Relaxed structures from a DFT study of Zn on C's site in C (Fd-3m)

They can include metastable forms and reference structures, such as a clean host or a free molecule. Learned potentials proposed many of the starting structures, and made any amorphous part.

A periodic cell (C279Zn, charge +2, atomic moments summing to 1.6 μB), relaxed in r2SCAN:
280
Lattice="0 -7.1195 10.6792 -7.1195 -10.6792 0 10.6792 0 -7.1195" pbc="T T T"
Zn 3.987 -10.233 -6.678
C 9.308 -1.364 -6.685
C 4.891 -7.554 -5.786
C 6.674 -5.781 -5.784
C 8.45 -4.007 -5.785
C 8.441 -0.443 -5.787
C 2.951 -9.183 -5.618
C 2.189 -10.224 -4.864
C 3.991 -8.425 -4.864
C 5.782 -6.672 -4.894
C 7.562 -4.894 -4.893
C 5.779 -3.114 -4.893
C 9.341 -3.117 -4.894
C 7.557 -1.336 -4.894
C 3.114 -11.12 -3.993
C 1.301 -9.336 -3.971
C 4.89 -9.347 -3.993
C 6.672 -7.565 -4.005
C 3.105 -7.532 -3.971
C 4.893 -5.779 -4.002
C 6.673 -4.002 -4.005
C 4.891 -2.224 -4.004
C 8.454 -2.223 -4.006
C 6.67 -0.445 -4.002
C 2.221 -12.014 -3.112
C 0.428 -10.234 -3.1
C 4 -10.233 -3.108
C 5.781 -8.454 -3.113
C 2.215 -8.447 -3.1
C 0.443 -6.672 -3.113
C 4.002 -6.658 -3.1
C 7.561 -6.674 -3.115
C 2.223 -4.891 -3.111
C 5.783 -4.891 -3.114
C 4.002 -3.113 -3.113
C 7.563 -3.113 -3.116
C 5.782 -1.336 -3.115
C 3.113 -12.905 -2.222
C -2.222 -11.124 -2.226
C 1.331 -11.124 -2.22
C 4.895 -11.125 -2.22
C -0.452 -9.342 -2.215
C 3.11 -9.342 -2.217
C 1.33 -7.559 -2.214
C 4.89 -7.562 -2.222
C -0.444 -5.783 -2.224
C 3.113 -5.776 -2.215
C 6.671 -5.783 -2.226
C 1.334 -4.005 -2.225
C 4.894 -4.002 -2.223
C 8.453 -4.003 -2.227
C 3.113 -2.223 -2.223
C 6.675 -2.224 -2.225
C 2.221 -13.794 -1.335
C 0.443 -12.015 -1.333
C 4 -12.013 -1.335
C -1.338 -10.234 -1.331
C 2.22 -10.234 -1.331
C 5.781 -10.234 -1.333
C 0.44 -8.453 -1.329
C 4 -8.453 -1.332
C 7.558 -8.454 -1.339
C -3.105 -8.448 -1.34
C -1.333 -6.671 -1.334
C 2.222 -6.67 -1.329
C 5.778 -6.673 -1.338
C 0.444 -4.895 -1.334
C 4.003 -4.89 -1.33
C 7.562 -4.894 -1.338
C 2.223 -3.114 -1.334
C 5.785 -3.114 -1.336
C 4.006 -1.335 -1.335
C 6.664 -7.566 -0.453
C -3.972 -7.532 -0.454
C 8.45 -5.785 -0.451
C 3.114 -14.683 -0.448
C 1.334 -12.905 -0.443
C 4.896 -12.9 -0.449
C -3.99 -11.121 -0.443
C -0.444 -11.124 -0.443
C 3.112 -11.124 -0.443
C -2.22 -9.342 -0.443
C 1.333 -9.343 -0.441
C 4.889 -9.345 -0.445
C -0.445 -7.562 -0.441
C 3.112 -7.563 -0.442
C -2.219 -5.777 -0.446
C 1.333 -5.783 -0.441
C 4.893 -5.784 -0.444
C -0.446 -4.008 -0.447
C 3.115 -4.005 -0.442
C 6.675 -4.006 -0.446
C 1.331 -2.233 -0.442
C 4.899 -2.226 -0.444
C 0.444 -13.796 0.445
C 3.999 -13.786 0.436
C -1.333 -12.016 0.446
C 2.221 -12.014 0.445
C 5.781 -12.012 0.443
C -3.11 -10.234 0.447
C 0.443 -10.234 0.446
C 4 -10.235 0.445
C -1.335 -8.453 0.447
C 2.222 -8.454 0.447
C 5.777 -8.456 0.442
C -4.87 -8.429 0.437
C -3.104 -6.663 0.447
C 0.443 -6.674 0.448
C 4.002 -6.674 0.446
C 7.548 -6.675 0.429
C -1.335 -4.893 0.446
C 2.224 -4.896 0.447
C 5.784 -4.897 0.443
C 9.341 -4.895 0.441
C 0.443 -3.119 0.445
C 4.015 -3.124 0.445
C 2.246 -1.355 0.454
C 1.336 -14.687 1.336
C -3.971 -12.935 1.348
C -0.442 -12.906 1.336
C 3.113 -12.902 1.334
C -2.217 -11.126 1.338
C 1.334 -11.123 1.335
C 4.89 -11.125 1.334
C -3.991 -9.346 1.334
C -0.444 -9.344 1.336
C 3.112 -9.344 1.335
C 6.663 -9.349 1.329
C -2.221 -7.561 1.336
C 1.334 -7.564 1.336
C 4.89 -7.566 1.334
C 8.421 -7.574 1.303
C -0.445 -5.784 1.336
C 3.114 -5.786 1.336
C 6.67 -5.788 1.332
C 10.234 -5.789 1.324
C 1.336 -4.009 1.337
C 4.901 -4.012 1.337
C -0.446 -2.234 1.331
C -5.62 -11.276 1.49
C 4.006 -15.557 2.206
C -1.334 -13.797 2.223
C 2.222 -13.793 2.224
C -6.674 -12.03 2.241
C -3.104 -12.019 2.231
C 0.444 -12.013 2.224
C 4 -12.014 2.224
C -4.873 -10.242 2.249
C -1.334 -10.234 2.226
C 2.222 -10.234 2.225
C 5.777 -10.238 2.223
C -3.114 -8.453 2.226
C 0.444 -8.455 2.226
C 4.001 -8.455 2.224
C 7.547 -8.462 2.217
C -1.335 -6.674 2.227
C 2.223 -6.675 2.225
C 5.779 -6.676 2.223
C 9.31 -6.684 2.193
C 0.443 -4.896 2.226
C 4.005 -4.898 2.225
C 7.559 -4.896 2.222
C 2.228 -3.125 2.229
C 1.322 -16.467 3.115
C -0.447 -14.684 3.115
C 3.115 -14.676 3.119
C -5.772 -12.93 3.141
C -2.215 -12.909 3.119
C 1.333 -12.901 3.115
C 4.892 -12.901 3.113
C -3.971 -11.136 3.147
C -0.443 -11.124 3.115
C 3.113 -11.123 3.114
C 6.664 -11.131 3.113
C 8.42 -9.376 3.106
C -2.221 -9.344 3.117
C 1.334 -9.344 3.114
C 4.89 -9.345 3.113
C -0.445 -7.564 3.115
C 3.113 -7.565 3.114
C 6.666 -7.567 3.112
C -2.227 -5.785 3.115
C 1.335 -5.786 3.115
C 4.893 -5.788 3.115
C -0.446 -4.007 3.116
C 3.119 -4.013 3.119
C -1.339 -15.574 4.003
C 2.192 -15.546 4.012
C -3.116 -13.795 4.004
C 0.43 -13.782 4.002
C 4.001 -13.789 4.006
C -4.892 -12.018 4.015
C -1.337 -12.012 4.006
C 2.222 -12.012 4.004
C 5.778 -12.016 4.006
C -3.106 -10.233 4.015
C 0.444 -10.234 4.004
C 4.002 -10.235 4.004
C 7.546 -10.248 4.005
C -1.335 -8.454 4.004
C 2.223 -8.455 4.003
C 5.778 -8.456 4.004
C 0.443 -6.675 4.004
C 4.002 -6.676 4.004
C 7.555 -6.676 4.003
C -1.338 -4.896 4.004
C 2.223 -4.898 4.006
C 0.44 -3.124 4.013
C -0.45 -16.463 4.894
C -2.223 -14.685 4.894
C 1.305 -14.655 4.904
C -3.999 -12.908 4.901
C -0.45 -12.9 4.895
C 3.111 -12.897 4.897
C -2.219 -11.126 4.901
C 1.334 -11.123 4.894
C 4.891 -11.123 4.895
C -4.006 -9.345 4.896
C -0.445 -9.344 4.892
C 3.114 -9.344 4.892
C 6.667 -9.346 4.894
C -2.228 -7.565 4.891
C 1.334 -7.565 4.892
C 4.892 -7.565 4.893
C -0.447 -5.785 4.892
C 3.115 -5.787 4.893
C 1.337 -4.01 4.898
C -3.115 -15.574 5.78
C 0.43 -15.568 5.79
C -4.897 -13.795 5.784
C -1.34 -13.792 5.784
C 2.217 -13.781 5.791
C -3.116 -12.015 5.787
C 0.441 -12.014 5.781
C 4.002 -12.011 5.787
C -1.335 -10.236 5.783
C 2.224 -10.234 5.783
C 0.444 -8.455 5.781
C 4.002 -8.455 5.782
C -1.339 -6.675 5.78
C 2.224 -6.676 5.781
C 5.783 -6.675 5.781
C 0.441 -4.897 5.784
C -2.218 -16.462 6.667
C -3.999 -14.682 6.668
C -0.451 -14.679 6.679
C -2.225 -12.905 6.675
C 1.331 -12.896 6.679
C -4.007 -11.124 6.673
C -0.446 -11.131 6.667
C 3.113 -11.121 6.676
C -2.231 -9.348 6.665
C 1.334 -9.346 6.669
C -0.448 -7.566 6.666
C 3.116 -7.564 6.67
C 1.336 -5.784 6.669
C -1.344 -8.461 7.549
C -3.104 -17.355 7.552
C -4.891 -15.571 7.553
C -1.337 -15.572 7.565
C -3.117 -13.794 7.564
C -1.337 -12.017 7.562
C -3.12 -10.236 7.562
C 0.443 -10.247 7.55
C 2.224 -8.454 7.561
C 0.442 -6.676 7.557
C -3.97 -16.454 8.422
C -5.773 -14.659 8.428
C -4.003 -12.898 8.449
C -2.23 -11.13 8.448
C -0.454 -9.376 8.421
C 1.332 -7.561 8.443
C -2.217 -14.678 8.452
C -4.869 -17.344 9.318
C -4.893 -13.785 9.34
C -3.118 -12.015 9.343
C -1.344 -10.247 9.338
C 0.431 -8.483 9.313
C -5.617 -16.311 10.081
C -0.609 -7.729 10.07

A periodic cell (C279Zn, charge -1, atomic moments summing to 0.8 μB), relaxed in r2SCAN:
280
Lattice="0 -7.1195 10.6792 -7.1195 -10.6792 0 10.6792 0 -7.1195" pbc="T T T"
Zn 4.009 -10.235 -6.674
C 9.314 -1.349 -6.698
C 4.889 -7.573 -5.79
C 6.674 -5.784 -5.785
C 8.453 -4.003 -5.785
C 8.444 -0.442 -5.784
C 2.953 -9.23 -5.629
C 2.179 -10.213 -4.851
C 3.98 -8.439 -4.867
C 5.779 -6.679 -4.899
C 7.563 -4.894 -4.896
C 5.782 -3.116 -4.895
C 9.348 -3.109 -4.898
C 7.561 -1.334 -4.897
C 3.112 -11.12 -3.994
C 1.296 -9.348 -3.966
C 4.894 -9.348 -3.997
C 6.671 -7.567 -4.008
C 3.113 -7.542 -3.977
C 4.892 -5.783 -4.004
C 6.674 -4.003 -4.006
C 4.893 -2.226 -4.004
C 8.456 -2.221 -4.007
C 6.67 -0.446 -4.002
C 2.225 -12.012 -3.112
C 0.423 -10.232 -3.093
C 4.002 -10.232 -3.11
C 5.78 -8.455 -3.114
C 2.214 -8.449 -3.1
C 0.444 -6.672 -3.112
C 3.998 -6.66 -3.102
C 7.561 -6.676 -3.119
C 2.224 -4.89 -3.111
C 5.783 -4.893 -3.117
C 4.003 -3.113 -3.113
C 7.566 -3.113 -3.118
C 5.785 -1.337 -3.115
C 3.113 -12.906 -2.222
C -2.22 -11.125 -2.227
C 1.33 -11.124 -2.218
C 4.895 -11.123 -2.221
C -0.456 -9.344 -2.212
C 3.11 -9.342 -2.219
C 1.331 -7.56 -2.216
C 4.889 -7.561 -2.225
C -0.443 -5.781 -2.223
C 3.114 -5.775 -2.215
C 6.672 -5.784 -2.229
C 1.335 -4.001 -2.223
C 4.894 -4.003 -2.224
C 8.454 -4.004 -2.228
C 3.113 -2.221 -2.222
C 6.676 -2.225 -2.226
C 2.224 -13.795 -1.336
C 0.445 -12.016 -1.332
C 4.004 -12.01 -1.336
C -1.338 -10.234 -1.328
C 2.222 -10.234 -1.331
C 5.783 -10.233 -1.333
C 0.441 -8.452 -1.328
C 4 -8.453 -1.333
C 7.56 -8.454 -1.339
C -3.102 -8.449 -1.341
C -1.331 -6.67 -1.334
C 2.222 -6.67 -1.329
C 5.776 -6.674 -1.342
C 0.446 -4.89 -1.332
C 4.003 -4.888 -1.33
C 7.564 -4.895 -1.34
C 2.222 -3.107 -1.329
C 5.787 -3.115 -1.335
C 4.008 -1.333 -1.332
C 4.894 -12.897 -0.453
C 6.66 -7.563 -0.458
C 8.45 -5.785 -0.454
C 3.114 -14.684 -0.45
C 1.334 -12.907 -0.443
C -3.995 -11.12 -0.445
C -0.444 -11.125 -0.442
C 3.112 -11.124 -0.444
C -2.222 -9.342 -0.442
C 1.333 -9.343 -0.441
C 4.89 -9.344 -0.445
C -0.445 -7.561 -0.441
C 3.112 -7.563 -0.443
C -3.977 -7.541 -0.444
C -2.217 -5.775 -0.444
C 1.335 -5.781 -0.441
C 4.892 -5.783 -0.445
C -0.444 -3.999 -0.444
C 3.116 -4.001 -0.441
C 6.676 -4.006 -0.447
C 1.331 -2.214 -0.438
C 4.9 -2.227 -0.444
C 0.447 -13.798 0.446
C 4.007 -13.782 0.429
C -1.331 -12.015 0.447
C 2.223 -12.015 0.446
C 5.784 -12.011 0.442
C -3.11 -10.234 0.448
C 0.444 -10.234 0.447
C 4.001 -10.235 0.444
C -1.333 -8.452 0.448
C 2.223 -8.454 0.447
C 5.777 -8.456 0.441
C -4.865 -8.438 0.421
C -3.1 -6.661 0.442
C 0.445 -6.671 0.448
C 4.002 -6.674 0.445
C 7.544 -6.679 0.421
C -1.33 -4.888 0.445
C 2.225 -4.892 0.448
C 5.787 -4.899 0.444
C 9.345 -4.898 0.44
C 0.447 -3.107 0.447
C 4.021 -3.126 0.45
C 2.256 -1.35 0.472
C 1.337 -14.69 1.335
C -3.975 -12.926 1.336
C -0.442 -12.907 1.336
C 3.114 -12.905 1.333
C -2.218 -11.125 1.338
C 1.334 -11.124 1.335
C 4.89 -11.126 1.334
C -3.996 -9.347 1.338
C -0.443 -9.342 1.337
C 3.113 -9.345 1.335
C 6.665 -9.347 1.331
C -2.221 -7.561 1.336
C 1.335 -7.563 1.336
C 4.891 -7.565 1.333
C 8.416 -7.562 1.295
C -0.444 -5.781 1.337
C 3.114 -5.784 1.336
C 6.671 -5.788 1.33
C 10.233 -5.789 1.323
C 1.337 -4.002 1.338
C 4.903 -4.013 1.334
C -0.44 -2.216 1.332
C -5.628 -11.242 1.496
C 4.029 -15.558 2.192
C -1.331 -13.798 2.226
C 2.228 -13.801 2.227
C -3.1 -12.018 2.234
C 0.447 -12.016 2.225
C 4.002 -12.017 2.224
C -1.331 -10.233 2.227
C 2.224 -10.235 2.224
C 5.778 -10.238 2.222
C -3.112 -8.455 2.224
C 0.446 -8.454 2.226
C 4.002 -8.456 2.224
C 7.549 -8.46 2.215
C -1.333 -6.673 2.226
C 2.225 -6.675 2.225
C 5.781 -6.677 2.223
C 9.3 -6.696 2.179
C 0.446 -4.893 2.226
C 4.007 -4.898 2.226
C 7.563 -4.899 2.224
C 2.232 -3.122 2.232
C -6.65 -12.031 2.258
C -4.85 -10.256 2.271
C 1.326 -16.469 3.111
C -0.447 -14.685 3.113
C 3.119 -14.693 3.118
C -5.786 -12.927 3.145
C -2.218 -12.906 3.117
C 1.334 -12.905 3.114
C 4.892 -12.908 3.113
C -0.442 -11.124 3.115
C 3.113 -11.126 3.113
C 6.664 -11.132 3.114
C 8.425 -9.367 3.115
C -2.219 -9.343 3.118
C 1.335 -9.345 3.115
C 4.891 -9.347 3.113
C -0.443 -7.563 3.115
C 3.114 -7.565 3.114
C 6.668 -7.568 3.111
C -2.227 -5.784 3.114
C 1.336 -5.784 3.115
C 4.894 -5.787 3.113
C -0.445 -4.005 3.115
C 3.118 -4.009 3.117
C -3.967 -11.119 3.153
C -1.336 -15.575 4.003
C 2.194 -15.56 4.026
C -3.112 -13.795 4.006
C 0.431 -13.784 4.006
C 4.002 -13.801 4.004
C -4.886 -12.017 4.019
C -1.333 -12.011 4.008
C 2.224 -12.016 4.004
C 5.778 -12.02 4.004
C -3.095 -10.235 4.025
C 0.446 -10.235 4.005
C 4.003 -10.237 4.003
C 7.548 -10.248 4.001
C -1.332 -8.453 4.004
C 2.226 -8.456 4.003
C 5.781 -8.457 4.002
C 0.447 -6.675 4.004
C 4.006 -6.677 4.003
C 7.559 -6.676 4.002
C -1.335 -4.895 4.002
C 2.227 -4.898 4.007
C 0.448 -3.128 4.02
C -0.447 -16.464 4.892
C -2.223 -14.684 4.893
C 1.307 -14.662 4.894
C -4.001 -12.905 4.9
C -0.451 -12.899 4.893
C 3.112 -12.905 4.896
C -2.215 -11.122 4.905
C 1.336 -11.125 4.894
C 4.892 -11.126 4.894
C -4.005 -9.343 4.897
C -0.442 -9.344 4.894
C 3.115 -9.346 4.892
C 6.669 -9.347 4.894
C -2.227 -7.565 4.891
C 1.337 -7.566 4.892
C 4.894 -7.567 4.892
C -0.446 -5.785 4.891
C 3.117 -5.787 4.893
C 1.335 -4.013 4.901
C -3.111 -15.574 5.779
C 0.432 -15.57 5.792
C -4.891 -13.795 5.784
C -1.338 -13.792 5.786
C 2.218 -13.788 5.79
C -3.112 -12.014 5.789
C 0.444 -12.015 5.782
C 4.002 -12.015 5.784
C -1.33 -10.236 5.787
C 2.226 -10.235 5.783
C 0.447 -8.456 5.781
C 4.004 -8.457 5.782
C -1.336 -6.676 5.779
C 2.227 -6.677 5.781
C 5.788 -6.675 5.778
C 0.446 -4.9 5.785
C -2.214 -16.465 6.663
C -4.001 -14.684 6.668
C -0.45 -14.681 6.677
C -2.225 -12.904 6.676
C 1.333 -12.899 6.678
C -4.006 -11.123 6.675
C -0.442 -11.13 6.67
C 3.114 -11.123 6.676
C -2.227 -9.345 6.668
C 1.337 -9.346 6.67
C -0.447 -7.566 6.667
C 3.119 -7.566 6.668
C 1.337 -5.787 6.67
C -3.093 -17.352 7.544
C -4.886 -15.571 7.55
C -1.335 -15.571 7.566
C -3.114 -13.794 7.564
C -1.335 -12.016 7.564
C -3.117 -10.234 7.562
C 0.444 -10.245 7.552
C -1.343 -8.458 7.55
C 2.225 -8.453 7.561
C 0.445 -6.677 7.558
C -3.966 -16.468 8.417
C -5.786 -14.662 8.424
C -0.445 -9.365 8.427
C 1.338 -7.561 8.445
C -2.219 -14.68 8.454
C -4.005 -12.901 8.452
C -2.227 -11.126 8.452
C -4.85 -17.332 9.299
C -4.891 -13.788 9.337
C -3.115 -12.013 9.342
C -1.34 -10.239 9.339
C 0.423 -8.468 9.316
C -5.629 -16.345 10.073
C -0.605 -7.679 10.077

A periodic cell (C279Zn, charge +1, atomic moments summing to 2.4 μB), relaxed in r2SCAN:
280
Lattice="0 -7.1195 10.6792 -7.1195 -10.6792 0 10.6792 0 -7.1195" pbc="T T T"
Zn 4.007 -10.236 -6.674
C 9.315 -1.364 -6.684
C 4.892 -7.553 -5.787
C 6.676 -5.781 -5.785
C 8.452 -4.007 -5.784
C 8.444 -0.443 -5.787
C 2.955 -9.185 -5.626
C 2.196 -10.224 -4.866
C 3.994 -8.425 -4.866
C 5.784 -6.671 -4.894
C 7.564 -4.894 -4.893
C 5.783 -3.115 -4.894
C 9.344 -3.118 -4.894
C 7.562 -1.336 -4.894
C 3.117 -11.122 -3.994
C 1.304 -9.337 -3.973
C 4.892 -9.346 -3.995
C 6.673 -7.565 -4.006
C 3.108 -7.533 -3.974
C 4.894 -5.779 -4.002
C 6.675 -4.003 -4.005
C 4.894 -2.224 -4.004
C 8.455 -2.224 -4.005
C 6.672 -0.445 -4.003
C 2.224 -12.014 -3.112
C 0.432 -10.234 -3.1
C 4.004 -10.233 -3.109
C 5.783 -8.453 -3.114
C 2.218 -8.447 -3.101
C 0.445 -6.672 -3.113
C 4.003 -6.659 -3.101
C 7.563 -6.675 -3.116
C 2.225 -4.891 -3.111
C 5.785 -4.891 -3.115
C 4.005 -3.113 -3.113
C 7.565 -3.114 -3.115
C 5.785 -1.336 -3.114
C 3.115 -12.906 -2.222
C -2.221 -11.124 -2.226
C 1.332 -11.124 -2.22
C 4.896 -11.124 -2.222
C -0.451 -9.342 -2.216
C 3.112 -9.342 -2.219
C 1.331 -7.559 -2.216
C 4.891 -7.561 -2.223
C -0.444 -5.783 -2.224
C 3.114 -5.776 -2.216
C 6.673 -5.784 -2.227
C 1.335 -4.005 -2.225
C 4.895 -4.002 -2.223
C 8.455 -4.004 -2.227
C 3.115 -2.223 -2.223
C 6.676 -2.224 -2.225
C 2.224 -13.794 -1.335
C 0.445 -12.015 -1.333
C 4.004 -12.011 -1.337
C -1.336 -10.234 -1.331
C 2.223 -10.233 -1.332
C 5.784 -10.233 -1.334
C 0.443 -8.453 -1.33
C 4.003 -8.453 -1.333
C 7.561 -8.454 -1.339
C -3.103 -8.448 -1.339
C -1.331 -6.671 -1.334
C 2.224 -6.671 -1.329
C 5.781 -6.674 -1.338
C 0.447 -4.895 -1.334
C 4.006 -4.891 -1.331
C 7.565 -4.894 -1.338
C 2.226 -3.115 -1.333
C 5.788 -3.115 -1.335
C 4.008 -1.335 -1.334
C 4.896 -12.897 -0.453
C 6.666 -7.565 -0.454
C -3.974 -7.533 -0.451
C 8.452 -5.785 -0.451
C 3.115 -14.682 -0.449
C 1.335 -12.905 -0.444
C -3.994 -11.122 -0.442
C -0.444 -11.124 -0.443
C 3.114 -11.123 -0.445
C -2.221 -9.342 -0.444
C 1.334 -9.343 -0.442
C 4.891 -9.344 -0.446
C -0.444 -7.562 -0.442
C 3.113 -7.563 -0.443
C -2.218 -5.777 -0.446
C 1.335 -5.783 -0.441
C 4.894 -5.785 -0.444
C -0.444 -4.007 -0.446
C 3.118 -4.006 -0.441
C 6.677 -4.006 -0.446
C 1.334 -2.234 -0.441
C 4.9 -2.227 -0.444
C 0.447 -13.795 0.445
C 4.005 -13.78 0.431
C -1.331 -12.016 0.446
C 2.224 -12.012 0.444
C 5.784 -12.011 0.442
C -3.109 -10.234 0.447
C 0.445 -10.234 0.446
C 4.002 -10.234 0.444
C -1.333 -8.453 0.447
C 2.224 -8.454 0.446
C 5.78 -8.455 0.441
C -4.866 -8.425 0.435
C -3.101 -6.66 0.445
C 0.446 -6.674 0.448
C 4.005 -6.675 0.445
C 7.551 -6.676 0.429
C -1.332 -4.893 0.446
C 2.227 -4.896 0.448
C 5.788 -4.899 0.444
C 9.344 -4.895 0.441
C 0.447 -3.12 0.446
C 4.02 -3.128 0.447
C 2.255 -1.364 0.457
C 1.337 -14.685 1.335
C -3.972 -12.935 1.343
C -0.442 -12.905 1.336
C 3.114 -12.9 1.332
C -2.218 -11.126 1.337
C 1.335 -11.123 1.335
C 4.892 -11.123 1.333
C -3.995 -9.346 1.333
C -0.443 -9.343 1.336
C 3.114 -9.344 1.335
C 6.666 -9.348 1.33
C -2.221 -7.561 1.336
C 1.335 -7.564 1.336
C 4.893 -7.566 1.334
C 8.424 -7.572 1.303
C -0.444 -5.784 1.336
C 3.116 -5.787 1.337
C 6.673 -5.788 1.332
C 10.236 -5.786 1.324
C 1.337 -4.01 1.338
C 4.903 -4.014 1.336
C -0.443 -2.235 1.334
C -5.626 -11.284 1.495
C 4.015 -15.544 2.195
C -1.331 -13.798 2.224
C 2.224 -13.791 2.224
C -3.101 -12.02 2.231
C 0.446 -12.013 2.224
C 4.003 -12.012 2.223
C -1.332 -10.234 2.226
C 2.225 -10.234 2.225
C 5.78 -10.237 2.223
C -3.112 -8.454 2.225
C 0.446 -8.454 2.225
C 4.004 -8.455 2.225
C 7.551 -8.461 2.218
C -1.333 -6.674 2.226
C 2.225 -6.676 2.226
C 5.783 -6.677 2.223
C 9.315 -6.685 2.195
C 0.446 -4.897 2.227
C 4.009 -4.9 2.226
C 7.563 -4.896 2.223
C 2.232 -3.128 2.232
C -6.664 -12.044 2.255
C -4.866 -10.245 2.254
C 1.326 -16.467 3.115
C -0.445 -14.684 3.115
C 3.117 -14.673 3.116
C -5.777 -12.936 3.146
C -2.216 -12.908 3.118
C 1.333 -12.9 3.114
C 4.893 -12.9 3.113
C -3.973 -11.131 3.145
C -0.443 -11.123 3.115
C 3.114 -11.123 3.114
C 6.666 -11.13 3.113
C 8.423 -9.375 3.108
C -2.221 -9.344 3.117
C 1.335 -9.344 3.114
C 4.892 -9.345 3.114
C -0.444 -7.564 3.115
C 3.115 -7.565 3.115
C 6.669 -7.567 3.112
C -2.225 -5.785 3.115
C 1.336 -5.787 3.116
C 4.896 -5.788 3.115
C -0.445 -4.009 3.117
C 3.12 -4.013 3.119
C -1.335 -15.575 4.003
C 2.196 -15.545 4.013
C -3.112 -13.796 4.005
C 0.433 -13.782 4.003
C 4.003 -13.788 4.005
C -4.888 -12.02 4.017
C -1.334 -12.012 4.006
C 2.224 -12.011 4.004
C 5.781 -12.015 4.005
C -3.102 -10.234 4.017
C 0.446 -10.234 4.004
C 4.004 -10.234 4.004
C 7.55 -10.248 4.004
C -1.333 -8.454 4.004
C 2.225 -8.455 4.004
C 5.782 -8.457 4.004
C 0.446 -6.676 4.005
C 4.006 -6.677 4.004
C 7.559 -6.676 4.003
C -1.336 -4.897 4.005
C 2.227 -4.9 4.007
C 0.446 -3.13 4.019
C -0.447 -16.463 4.894
C -2.223 -14.685 4.894
C 1.306 -14.654 4.901
C -3.999 -12.908 4.9
C -0.45 -12.899 4.894
C 3.113 -12.897 4.896
C -2.218 -11.125 4.9
C 1.335 -11.123 4.894
C 4.893 -11.123 4.895
C -4.005 -9.344 4.895
C -0.444 -9.345 4.893
C 3.115 -9.344 4.893
C 6.67 -9.347 4.894
C -2.226 -7.565 4.891
C 1.336 -7.565 4.893
C 4.895 -7.566 4.894
C -0.445 -5.786 4.894
C 3.117 -5.787 4.894
C 1.337 -4.013 4.901
C -3.111 -15.575 5.781
C 0.433 -15.568 5.79
C -4.893 -13.795 5.784
C -1.337 -13.792 5.784
C 2.22 -13.78 5.791
C -3.112 -12.015 5.787
C 0.443 -12.014 5.782
C 4.004 -12.01 5.787
C -1.332 -10.236 5.784
C 2.226 -10.234 5.783
C 0.446 -8.456 5.782
C 4.005 -8.456 5.783
C -1.336 -6.676 5.781
C 2.227 -6.677 5.783
C 5.787 -6.675 5.782
C 0.445 -4.899 5.786
C -2.217 -16.463 6.667
C -4 -14.682 6.668
C -0.45 -14.679 6.678
C -2.225 -12.905 6.675
C 1.332 -12.896 6.679
C -4.005 -11.123 6.673
C -0.444 -11.13 6.668
C 3.114 -11.121 6.676
C -2.229 -9.347 6.667
C 1.335 -9.346 6.67
C -0.447 -7.566 6.668
C 3.118 -7.565 6.671
C 1.337 -5.786 6.67
C -3.1 -17.354 7.551
C -4.888 -15.569 7.552
C -1.334 -15.572 7.565
C -3.114 -13.793 7.564
C -1.335 -12.017 7.562
C -3.117 -10.235 7.561
C 0.446 -10.246 7.552
C -1.34 -8.46 7.551
C 2.226 -8.455 7.562
C 0.445 -6.676 7.558
C -3.973 -16.457 8.424
C -5.778 -14.653 8.423
C -4.002 -12.898 8.45
C -2.228 -11.129 8.449
C -0.452 -9.375 8.423
C 1.333 -7.562 8.444
C -2.218 -14.679 8.453
C -4.865 -17.343 9.316
C -4.89 -13.782 9.338
C -3.115 -12.014 9.342
C -1.34 -10.246 9.338
C 0.435 -8.483 9.316
C -5.626 -16.303 10.075
C -0.605 -7.724 10.075
